Computed properties of In4Sn4BiSb3 (P-43m)

This crystal was derived from InSnBi (F-43m) by replacing 75% of the Bi by Sb in an ordered pattern.

r2SCAN: meta-GGA DFT (VASP), gave the structure
HSE06: hybrid DFT (VASP), at the r2SCAN geometry
PBEsol: plane-wave DFT (VASP), relaxed for itself
PET-OMat-S: machine-learned potential, relaxed for itself

Computing times, on virtual CPUs of a shared Intel Xeon server
Method | k-points | One run
r2SCAN (VASP) | 4×4×4 | not given
r2SCAN (GPAW) | 4×4×4 | 13 min on 8 CPUs
PBEsol (VASP) | 4×4×4 | not given
r2SCAN+D3(BJ) (VASP) | 4×4×4 | not given
rMS-RPBEl (VASP) | 4×4×4 | not given
HSE06 (VASP) | 4×4×4 | not given
HSEsol (VASP) | 4×4×4 | not given
PET-OMat-S | n/a | under 1 s on 1 CPU
One run is the wall time to compute the 12-atom cell from scratch, at fixed geometry with those k-points, plus any analysis of its bands, orbitals and charges, which differs between methods. HSE06 (VASP) takes its exact exchange from every second k-point along each axis. HSEsol (VASP) takes its exact exchange from every second k-point along each axis.

A machine-learned potential finds that this structure, once disturbed, distorts and gains at least 117 meV per atom. HSE06 tends to make a metal's bands too wide and its moments too large, so a GGA is often nearer to measurement. The density of states is a broadened average over interpolated bands, and can be 20% or more from the value at the Fermi level itself.

data_In4Sn4BiSb3
_symmetry_space_group_name_H-M 'P-43m'
_symmetry_Int_Tables_number 215
_cell_length_a 7.314
_cell_length_b 7.314
_cell_length_c 7.314
_cell_angle_alpha 90
_cell_angle_beta 90
_cell_angle_gamma 90
loop_
_atom_site_label
_atom_site_fract_x
_atom_site_fract_y
_atom_site_fract_z
In1 0 0 0.5
In2 0.5 0.5 0.5
Sn1 0.2557 0.2557 0.2557
Sb1 0 0.5 0.5
Bi1 0 0 0

Property | r2SCAN | HSE06 | PBEsol | PET-OMat-S
Formation energy (eV/atom) | 0.178 | n/a | 0.123 | 0.138
Volume per atom (Å³) | 32.61 | n/a | 31.55 | 34.07
Bulk modulus (GPa) | n/a | n/a | n/a | 33
Density of states within 0.4 eV of E_F (states/eV per atom) | 0.33 | 0.24 | 0.34 | n/a

It has no band gap in r2SCAN. It has none in HSE06 or HSEsol either. With 6×6×6 k-points in place of 4×4×4, r2SCAN gives a density of states within 0.4 eV of E_F of 0.42 states/eV per atom.

At 0 K, PBEsol finds it unstable, with imaginary vibration at the zone centre (down to 32i cm⁻¹). In r2SCAN it is unstable against its elements.